Relaxed structures: Mo2S3Se

The amount of Sb in Mo2S3Se was varied, by putting it in place of one S atom (site 2 of 3) in cells of 24 and 12 atoms. In each cell the atoms and the lattice relaxed.

Sb substituting for S (site 2 of 3) in Mo2S3Se (P3m1), 8.33% Sb, relaxed in PBE+D3(BJ) (VASP):
{"group": "P3m1", "cell": {"a": 6.404, "c": 12.191}, "sites": [["Mo", "1a", 0, 0, 0.7553], ["Mo", "1b", "1/3", "2/3", 0.2507], ["Mo", "3d", 0.0004, 0.5002, 0.7567], ["Mo", "3d", 0.3391, 0.1695, 0.2529], ["S", "1a", 0, 0, 0.3743], ["S", "1b", "1/3", "2/3", 0.8824], ["S", "3d", 0.0037, 0.5018, 0.3791], ["S", "3d", 0.3317, 0.1659, 0.8813], ["S", "3d", 0.5003, 0.0005, 0.1253], ["Sb", "1a", 0, 0, 0.0911], ["Se", "1b", "1/3", "2/3", 0.6156], ["Se", "3d", 0.3339, 0.167, 0.615]]}

Sb substituting for S (site 2 of 3) in Mo2S3Se (P3m1), 16.7% Sb, relaxed in PBE+D3(BJ) (VASP):
12
Lattice="1.59 -2.754 0 -3.1801 0 0 0 0 -25.2257" pbc="T T T"
S -1.59 -0.918 -23.461
Mo 0 -1.836 -21.918
Se -1.59 -0.918 -20.193
S 0 -1.836 -17.237
Mo -1.59 -0.918 -15.684
S 0 -1.836 -14.127
S -1.59 -0.918 -11.243
Mo 0 -1.836 -9.704
Se -1.59 -0.918 -7.979
S 0 -1.836 -5.013
Mo -1.59 -0.918 -3.506
Sb 0 -1.836 -1.288
